Relaxed structures: UFe2Si2

Films of UFe2Si2 with (100) faces were cut to different thicknesses. Each has the bulk's composition, and bare surfaces. Indices refer to the conventional cell of the ordered crystal (I4/mmm). The in-plane lattice was held at the bulk's, and all atoms relaxed.

UFe2Si2 (I4/mmm), spin-polarized, relaxed in PBEsol (our DFT code):
{"group": "I4/mmm", "cell": {"a": 3.904, "c": 9.152}, "sites": [["Fe", "4d", 0, 0.5, 0.25], ["Si", "4e", 0, 0, 0.3699], ["U", "2a", 0, 0, 0]]}

UFe2Si2 (I4/mmm), spin-polarized, relaxed in SOGGA (VASP):
{"group": "I4/mmm", "cell": {"a": 3.89, "c": 9.12}, "sites": [["Fe", "4d", 0, 0.5, 0.25], ["Si", "4e", 0, 0, 0.3704], ["U", "2a", 0, 0, 0]]}

UFe2Si2 (I4/mmm), spin-polarized, relaxed in r2SCAN (VASP) (doubtful):
{"group": "I4/mmm", "cell": {"a": 3.967, "c": 9.24}, "sites": [["Fe", "4d", 0, 0.5, 0.25], ["Si", "4e", 0, 0, 0.3673], ["U", "2a", 0, 0, 0]]}

The (100) surface of UFe2Si2 (I4/mmm), 3.9 Å film, spin-polarized, relaxed in PBEsol (our DFT code):
10
Lattice="9.1525 0 0 0 3.9035 0 0 0 14.9518" pbc="T T F"
Si 1.282 1.952 5.931
Si 7.871 1.952 5.931
Fe 1.923 0 6.876
Fe 7.23 0 6.876
U 4.576 1.952 7.326
U 0 0 7.626
Fe 2.653 1.952 8.076
Fe 6.499 1.952 8.076
Si 3.295 0 9.021
Si 5.858 0 9.021

The (100) surface of UFe2Si2 (I4/mmm), 3.9 Å film, spin-polarized, relaxed in SOGGA (VASP):
10
Lattice="9.1188 0 0 0 3.8898 0 0 0 14.9518" pbc="T T F"
Si 1.271 1.945 5.937
Si 7.848 1.945 5.937
Fe 1.982 0 6.859
Fe 7.137 0 6.859
U 4.559 1.945 7.312
U 0 0 7.64
Fe 2.577 1.945 8.093
Fe 6.542 1.945 8.093
Si 3.289 0 9.014
Si 5.83 0 9.014

The (100) surface of UFe2Si2 (I4/mmm), 3.9 Å film, spin-polarized, relaxed in r2SCAN (VASP) (doubtful):
10
Lattice="9.2407 0 0 0 3.9666 0 0 0 14.9518" pbc="T T F"
Si 1.232 1.983 5.966
Si 8.009 1.983 5.966
Fe 2.052 0 6.852
Fe 7.189 0 6.852
U 4.62 1.983 7.201
U 0 0 7.751
Fe 2.569 1.983 8.1
Fe 6.672 1.983 8.1
Si 3.388 0 8.986
Si 5.852 0 8.986

The (100) surface of UFe2Si2 (I4/mmm), 7.8 Å film, spin-polarized, relaxed in PBEsol (our DFT code) (doubtful):
20
Lattice="9.1525 0 0 0 3.9035 0 0 0 18.8554" pbc="T T F"
Si 1.346 1.952 6.323
Si 7.807 1.952 6.323
Fe 2.534 0 6.618
Fe 6.619 0 6.618
U 4.576 1.952 6.621
U 0 0 8.186
Fe 2.36 1.952 8.395
Fe 6.793 1.952 8.395
Si 3.423 0 8.644
Si 5.73 0 8.644
Si 1.154 1.952 10.212
Si 7.999 1.952 10.212
Fe 2.216 0 10.461
Fe 6.936 0 10.461
U 4.576 1.952 10.67
U 0 0 12.235
Fe 2.043 1.952 12.238
Fe 7.11 1.952 12.238
Si 3.23 0 12.532
Si 5.922 0 12.532

The (100) surface of UFe2Si2 (I4/mmm), 7.8 Å film, spin-polarized, relaxed in SOGGA (VASP) (doubtful):
20
Lattice="9.1188 0 0 0 3.8898 0 0 0 18.8554" pbc="T T F"
Si 1.321 1.945 6.338
Si 7.797 1.945 6.338
Fe 2.528 0 6.615
Fe 6.591 0 6.615
U 4.559 1.945 6.642
U 0 0 8.203
Fe 2.348 1.945 8.397
Fe 6.771 1.945 8.397
Si 3.411 0 8.642
Si 5.708 0 8.642
Si 1.148 1.945 10.213
Si 7.971 1.945 10.213
Fe 2.211 0 10.459
Fe 6.908 0 10.459
U 4.559 1.945 10.653
U 0 0 12.213
Fe 2.032 1.945 12.24
Fe 7.087 1.945 12.24
Si 3.238 0 12.517
Si 5.881 0 12.517

The (100) surface of UFe2Si2 (I4/mmm), 7.8 Å film, spin-polarized, relaxed in r2SCAN (VASP) (doubtful):
20
Lattice="9.2407 0 0 0 3.9666 0 0 0 18.8554" pbc="T T F"
Si 1.258 1.983 6.147
Si 7.983 1.983 6.147
U 4.62 1.983 6.459
Fe 2.416 0 6.574
Fe 6.825 0 6.574
U 0 0 8.231
Fe 2.34 1.983 8.241
Fe 6.901 1.983 8.241
Si 3.463 0 8.636
Si 5.777 0 8.636
Si 1.157 1.983 10.219
Si 8.084 1.983 10.219
Fe 2.281 0 10.615
Fe 6.96 0 10.615
U 4.62 1.983 10.624
Fe 2.204 1.983 12.282
Fe 7.036 1.983 12.282
U 0 0 12.396
Si 3.362 0 12.708
Si 5.879 0 12.708
